Relaxed structures: Sn2S3

A uniaxial stress strained Sn2S3 along [010]. Positive strain is tensile. The atoms and the rest of the lattice relaxed, so that the only stress is the imposed one.

Sn2S3 (Pnma), relaxed in HSE06:
{"group": "Pnma", "cell": {"a": 9.27, "b": 3.741, "c": 14.605}, "sites": [["S", "4c", 0.021, 0.25, 0.6023], ["S", "4c", 0.173, 0.25, 0.0006], ["S", "4c", 0.2275, 0.75, 0.7944], ["Sn", "4c", 0.0416, 0.25, 0.8365], ["Sn", "4c", 0.1558, 0.25, 0.4497]]}

Sn2S3 (Pnma), relaxed in r2SCAN:
{"group": "Pnma", "cell": {"a": 9.18, "b": 3.761, "c": 14.417}, "sites": [["S", "4c", 0.0209, 0.25, 0.6043], ["S", "4c", 0.169, 0.25, 0.0016], ["S", "4c", 0.2226, 0.75, 0.7912], ["Sn", "4c", 0.0342, 0.25, 0.8342], ["Sn", "4c", 0.1586, 0.25, 0.4488]]}

Sn2S3 (Pnma), relaxed in PBEsol0:
{"group": "Pnma", "cell": {"a": 8.909, "b": 3.721, "c": 14.061}, "sites": [["S", "4c", 0.0197, 0.25, 0.6055], ["S", "4c", 0.1631, 0.25, 0.0032], ["S", "4c", 0.2166, 0.75, 0.7896], ["Sn", "4c", 0.0222, 0.25, 0.8328], ["Sn", "4c", 0.1625, 0.25, 0.4489]]}

Sn2S3 (Pnma), +0.5% uniaxial strain along [010], relaxed in HSE06:
{"group": "Pnma", "cell": {"a": 9.236, "b": 3.76, "c": 14.573}, "sites": [["S", "4c", 0.0205, 0.25, 0.6024], ["S", "4c", 0.1722, 0.25, 0.0011], ["S", "4c", 0.2259, 0.75, 0.7948], ["Sn", "4c", 0.0397, 0.25, 0.837], ["Sn", "4c", 0.1564, 0.25, 0.45]]}

Sn2S3 (Pnma), +0.5% uniaxial strain along [010], relaxed in PBEsol:
{"group": "Pnma", "cell": {"a": 8.767, "b": 3.792, "c": 13.788}, "sites": [["S", "4c", 0.0166, 0.25, 0.6089], ["S", "4c", 0.1559, 0.25, 0.008], ["S", "4c", 0.2068, 0.75, 0.7861], ["Sn", "4c", 0.0067, 0.25, 0.8316], ["Sn", "4c", 0.1679, 0.25, 0.449]]}

Sn2S3 (Pnma), +0.5% uniaxial strain along [010], relaxed in r2SCAN:
{"group": "Pnma", "cell": {"a": 9.151, "b": 3.78, "c": 14.392}, "sites": [["S", "4c", 0.0205, 0.25, 0.6043], ["S", "4c", 0.1685, 0.25, 0.002], ["S", "4c", 0.2213, 0.75, 0.7915], ["Sn", "4c", 0.0327, 0.25, 0.8346], ["Sn", "4c", 0.1591, 0.25, 0.4491]]}

Sn2S3 (Pnma), +0.5% uniaxial strain along [010], relaxed in PBEsol0:
{"group": "Pnma", "cell": {"a": 8.883, "b": 3.74, "c": 14.038}, "sites": [["S", "4c", 0.0193, 0.25, 0.6055], ["S", "4c", 0.1626, 0.25, 0.0035], ["S", "4c", 0.2154, 0.75, 0.7899], ["Sn", "4c", 0.0208, 0.25, 0.8331], ["Sn", "4c", 0.1629, 0.25, 0.4491]]}

Sn2S3 (Pnma), +1% uniaxial strain along [010], relaxed in HSE06:
{"group": "Pnma", "cell": {"a": 9.207, "b": 3.779, "c": 14.546}, "sites": [["S", "4c", 0.02, 0.25, 0.6024], ["S", "4c", 0.1716, 0.25, 0.0015], ["S", "4c", 0.2245, 0.75, 0.7953], ["Sn", "4c", 0.038, 0.25, 0.8374], ["Sn", "4c", 0.157, 0.25, 0.4503]]}

Sn2S3 (Pnma), +1% uniaxial strain along [010], relaxed in PBEsol:
{"group": "Pnma", "cell": {"a": 8.744, "b": 3.811, "c": 13.765}, "sites": [["S", "4c", 0.0163, 0.25, 0.609], ["S", "4c", 0.1557, 0.25, 0.0083], ["S", "4c", 0.2058, 0.75, 0.7863], ["Sn", "4c", 0.0057, 0.25, 0.8318], ["Sn", "4c", 0.1682, 0.25, 0.4492]]}

Sn2S3 (Pnma), +1% uniaxial strain along [010], relaxed in r2SCAN:
{"group": "Pnma", "cell": {"a": 9.124, "b": 3.798, "c": 14.367}, "sites": [["S", "4c", 0.0201, 0.25, 0.6044], ["S", "4c", 0.168, 0.25, 0.0024], ["S", "4c", 0.22, 0.75, 0.7919], ["Sn", "4c", 0.0313, 0.25, 0.8349], ["Sn", "4c", 0.1596, 0.25, 0.4494]]}

Sn2S3 (Pnma), +1% uniaxial strain along [010], relaxed in PBEsol0:
{"group": "Pnma", "cell": {"a": 8.858, "b": 3.758, "c": 14.014}, "sites": [["S", "4c", 0.0189, 0.25, 0.6056], ["S", "4c", 0.1622, 0.25, 0.0039], ["S", "4c", 0.2143, 0.75, 0.7902], ["Sn", "4c", 0.0195, 0.25, 0.8334], ["Sn", "4c", 0.1633, 0.25, 0.4494]]}

Sn2S3 (Pnma), +1.5% uniaxial strain along [010], relaxed in HSE06:
{"group": "Pnma", "cell": {"a": 9.179, "b": 3.798, "c": 14.516}, "sites": [["S", "4c", 0.0195, 0.25, 0.6025], ["S", "4c", 0.171, 0.25, 0.002], ["S", "4c", 0.2231, 0.75, 0.7957], ["Sn", "4c", 0.0364, 0.25, 0.8378], ["Sn", "4c", 0.1575, 0.25, 0.4506]]}

Sn2S3 (Pnma), +1.5% uniaxial strain along [010], relaxed in PBEsol:
{"group": "Pnma", "cell": {"a": 8.721, "b": 3.83, "c": 13.742}, "sites": [["S", "4c", 0.0159, 0.25, 0.609], ["S", "4c", 0.1554, 0.25, 0.0086], ["S", "4c", 0.2048, 0.75, 0.7865], ["Sn", "4c", 0.0048, 0.25, 0.832], ["Sn", "4c", 0.1685, 0.25, 0.4494]]}

Sn2S3 (Pnma), +1.5% uniaxial strain along [010], relaxed in r2SCAN:
{"group": "Pnma", "cell": {"a": 9.098, "b": 3.817, "c": 14.341}, "sites": [["S", "4c", 0.0197, 0.25, 0.6044], ["S", "4c", 0.1675, 0.25, 0.0028], ["S", "4c", 0.2187, 0.75, 0.7923], ["Sn", "4c", 0.0299, 0.25, 0.8353], ["Sn", "4c", 0.16, 0.25, 0.4496]]}

Sn2S3 (Pnma), +1.5% uniaxial strain along [010], relaxed in PBEsol0:
{"group": "Pnma", "cell": {"a": 8.833, "b": 3.777, "c": 13.99}, "sites": [["S", "4c", 0.0185, 0.25, 0.6056], ["S", "4c", 0.1618, 0.25, 0.0042], ["S", "4c", 0.2131, 0.75, 0.7905], ["Sn", "4c", 0.0182, 0.25, 0.8338], ["Sn", "4c", 0.1637, 0.25, 0.4496]]}

Sn2S3 (Pnma), +1.5% uniaxial strain along [010], other dimensions held, relaxed in HSE06:
{"group": "Pnma", "cell": {"a": 9.269, "b": 3.798, "c": 14.601}, "sites": [["S", "4c", 0.0196, 0.25, 0.6019], ["S", "4c", 0.1737, 0.25, 0.0016], ["S", "4c", 0.226, 0.75, 0.7964], ["Sn", "4c", 0.0415, 0.25, 0.8384], ["Sn", "4c", 0.1559, 0.25, 0.4508]]}

Sn2S3 (Pnma), +1.5% uniaxial strain along [010], other dimensions held, relaxed in PBEsol:
{"group": "Pnma", "cell": {"a": 8.792, "b": 3.83, "c": 13.811}, "sites": [["S", "4c", 0.0157, 0.25, 0.6085], ["S", "4c", 0.1569, 0.25, 0.0082], ["S", "4c", 0.2066, 0.75, 0.7876], ["Sn", "4c", 0.0086, 0.25, 0.8328], ["Sn", "4c", 0.1675, 0.25, 0.4498]]}

Sn2S3 (Pnma), +1.5% uniaxial strain along [010], other dimensions held, relaxed in r2SCAN:
{"group": "Pnma", "cell": {"a": 9.178, "b": 3.817, "c": 14.413}, "sites": [["S", "4c", 0.0196, 0.25, 0.6039], ["S", "4c", 0.1696, 0.25, 0.0025], ["S", "4c", 0.2211, 0.75, 0.793], ["Sn", "4c", 0.0342, 0.25, 0.8359], ["Sn", "4c", 0.1587, 0.25, 0.4499]]}

Sn2S3 (Pnma), +1.5% uniaxial strain along [010], other dimensions held, relaxed in PBEsol0:
{"group": "Pnma", "cell": {"a": 8.909, "b": 3.777, "c": 14.062}, "sites": [["S", "4c", 0.0184, 0.25, 0.6051], ["S", "4c", 0.1637, 0.25, 0.004], ["S", "4c", 0.2154, 0.75, 0.7915], ["Sn", "4c", 0.0226, 0.25, 0.8344], ["Sn", "4c", 0.1626, 0.25, 0.45]]}
